Relaxed structures: Li2AgIn

In Li2AgIn, every Ag atom was replaced by Rh, Pt or Au. Each began in the structure of Li2AgIn, and the atoms and the lattice relaxed within its symmetry.

Li2AgIn (F-43m), relaxed in LDA (Quantum ESPRESSO):
{"group": "F-43m", "cell": {"a": 6.374}, "sites": [["Ag", "4d", 0.25, 0.25, 0.75], ["In", "4a", 0, 0, 0], ["Li", "4b", 0, 0, 0.5], ["Li", "4c", 0.25, 0.25, 0.25]]}

Li2AgIn (F-43m), relaxed in revTPSS (VASP):
{"group": "F-43m", "cell": {"a": 6.473}, "sites": [["Ag", "4d", 0.25, 0.25, 0.75], ["In", "4a", 0, 0, 0], ["Li", "4b", 0, 0, 0.5], ["Li", "4c", 0.25, 0.25, 0.25]]}

Li2RhIn (F-43m), relaxed in revTPSS (VASP):
{"group": "F-43m", "cell": {"a": 6.229}, "sites": [["In", "4a", 0, 0, 0], ["Li", "4b", 0, 0, 0.5], ["Li", "4c", 0.25, 0.25, 0.25], ["Rh", "4d", 0.25, 0.25, 0.75]]}

Li2PtIn (F-43m), relaxed in revTPSS (VASP):
{"group": "F-43m", "cell": {"a": 6.286}, "sites": [["In", "4a", 0, 0, 0], ["Li", "4b", 0, 0, 0.5], ["Li", "4c", 0.25, 0.25, 0.25], ["Pt", "4d", 0.25, 0.25, 0.75]]}

Li2AuIn (F-43m), relaxed in LDA (Quantum ESPRESSO):
{"group": "F-43m", "cell": {"a": 6.337}, "sites": [["Au", "4d", 0.25, 0.25, 0.75], ["In", "4a", 0, 0, 0], ["Li", "4b", 0, 0, 0.5], ["Li", "4c", 0.25, 0.25, 0.25]]}

Li2AuIn (F-43m), relaxed in revTPSS (VASP):
{"group": "F-43m", "cell": {"a": 6.425}, "sites": [["Au", "4d", 0.25, 0.25, 0.75], ["In", "4a", 0, 0, 0], ["Li", "4b", 0, 0, 0.5], ["Li", "4c", 0.25, 0.25, 0.25]]}

Li2RhIn (F-43m), held on the lattice of Li2AgIn, relaxed in LDA (Quantum ESPRESSO):
{"group": "F-43m", "cell": {"a": 6.374}, "sites": [["In", "4a", 0, 0, 0], ["Li", "4b", 0, 0, 0.5], ["Li", "4c", 0.25, 0.25, 0.25], ["Rh", "4d", 0.25, 0.25, 0.75]]}

Li2RhIn (F-43m), held on the lattice of Li2AgIn, relaxed in revTPSS (VASP):
{"group": "F-43m", "cell": {"a": 6.473}, "sites": [["In", "4a", 0, 0, 0], ["Li", "4b", 0, 0, 0.5], ["Li", "4c", 0.25, 0.25, 0.25], ["Rh", "4d", 0.25, 0.25, 0.75]]}
